Relaxed structures: Fe

Biaxial strain was applied to pure Fe in the (0001) plane. Positive strain is tensile. The atoms and the rest of the lattice relaxed, so that the only stress is the imposed one.

Fe (P63/mmc), +0.5% biaxial strain in the (0001) plane, relaxed in PBEsol (VASP):
{"group": "P6_3/mmc", "cell": {"a": 2.439, "c": 3.83}, "sites": [["Fe", "2c", "1/3", "2/3", 0.25]]}

Fe (P63/mmc), +1% biaxial strain in the (0001) plane, relaxed in PBEsol (VASP):
{"group": "P6_3/mmc", "cell": {"a": 2.451, "c": 3.82}, "sites": [["Fe", "2c", "1/3", "2/3", 0.25]]}

Fe (P63/mmc), +1.5% biaxial strain in the (0001) plane, relaxed in PBEsol (VASP):
{"group": "P6_3/mmc", "cell": {"a": 2.464, "c": 3.81}, "sites": [["Fe", "2c", "1/3", "2/3", 0.25]]}

Fe (P63/mmc), +1.5% biaxial strain in the (0001) plane, other dimensions held, relaxed in PBEsol (VASP):
{"group": "P6_3/mmc", "cell": {"a": 2.464, "c": 3.84}, "sites": [["Fe", "2c", "1/3", "2/3", 0.25]]}
